Trigonal Tl3SbF6 from first principles

Tl3SbF6 was built from Rb3SbF6 (R3) by replacing Rb by Tl.

Method
HSE06: hybrid DFT (VASP), gave the structure
r2SCAN: meta-GGA DFT (VASP), relaxed for itself
SevenNet-l3i5: machine-learned potential, relaxed for itself

Computing times, on virtual CPUs of a shared Intel Xeon server
Method | k-points | One run
HSE06 (VASP) | 3×3×3 | 6.7 min on 16 CPUs
r2SCAN (VASP) | 5×5×5 | 7.6 min on 2 CPUs
r2SCAN+rVV10 (VASP) | 5×5×5 | 3.9 min on 16 CPUs
MS-PBEl (VASP) | 5×5×5 | 6.1 min on 2 CPUs
RS-DDH (VASP) | 3×3×3 | 3.3 min on 16 CPUs
HSE06+BSE (VASP) | 4×4×4 | 15 min on 16 CPUs
SevenNet-l3i5 | n/a | under 1 s on 1 CPU
One run is the wall time to compute the 10-atom cell from scratch, at fixed geometry with those k-points, plus any analysis of its bands, orbitals and charges, which differs between methods. One run of RS-DDH (VASP) leaves out the run for its permittivity. Semilocal runs correct the energies, forces and stresses of HSE06 (VASP) for a coarse k-mesh, and a single run's time leaves them out. The time of a method with +BSE in its name includes its semilocal bands and screening, but not the run whose gap it borrows.

Spin-orbit coupling is left out of the properties listed below, though the crystal holds Sb and Tl. The HSE06 k-mesh is coarse, which can put its gap about 0.05 eV off.

Properties
Band gap (eV): HSE06 gives 4.27, r2SCAN gives 3.48
Formation energy (eV/atom): HSE06 gives −2.049, r2SCAN gives −2.174, SevenNet-l3i5 gives −2.068
Volume per atom (Å³): HSE06 gives 21.27, r2SCAN gives 19.90, SevenNet-l3i5 gives 22.15
Harmonic-mean electron mass (m_e): HSE06 gives 0.930, r2SCAN gives 0.996
Harmonic-mean hole mass (m_e): HSE06 gives 1.55, r2SCAN gives 1.88

In HSE06 the gap is indirect; the valence edge is mainly F p and Sb s. Excitons were added by the Bethe-Salpeter equation (HSE06+BSE, in VASP), on PBEsol bands moved rigidly to the gap of HSE06. In tests, such excitons' binding energies lay up to 35% above those of published calculations. The ions are held still. In a polar crystal their screening weakens the real binding, at times severalfold if it is well under 1 eV. The equation's k-mesh and limited bands can put its refractive index 5% off, or 10% near the absorption edge. HSE06's gap is often 1 to 3 eV too narrow in a wide-gap crystal, and about 1 eV in a thin film, which puts the excitons too low by as much, and an index up to 15% too high. In HSE06+BSE, the lowest direct exciton's binding energy is 0.77 eV, the lowest bright exciton's energy is 3.93 eV and the mean refractive index at 589 nm is 2.12. The binding energy counts from the smallest direct gap, and that exciton is bright.

Stability
At 0 K, SevenNet-l3i5 finds almost no stiffness against one strain.

Structure
The crystal is trigonal (R3). Its primitive cell in fractional coordinates:
a, b, c = 6.558, 6.558, 6.558 Å; α, β, γ = 63°, 63°, 63°
F 0.0765 0.4135 0.6286
F 0.6286 0.0765 0.4135
F 0.4135 0.6286 0.0765
F 0.8795 0.5875 0.0266
F 0.0266 0.8795 0.5875
F 0.5875 0.0266 0.8795
Tl 0.0045 0.0045 0.0045
Tl 0.2564 0.2564 0.2564
Tl 0.489 0.489 0.489
Sb 0.7485 0.7485 0.7485

Tl has 6 F at 2.64 to 3.12 Å; Sb has 6 F at 2.01 to 2.41 Å.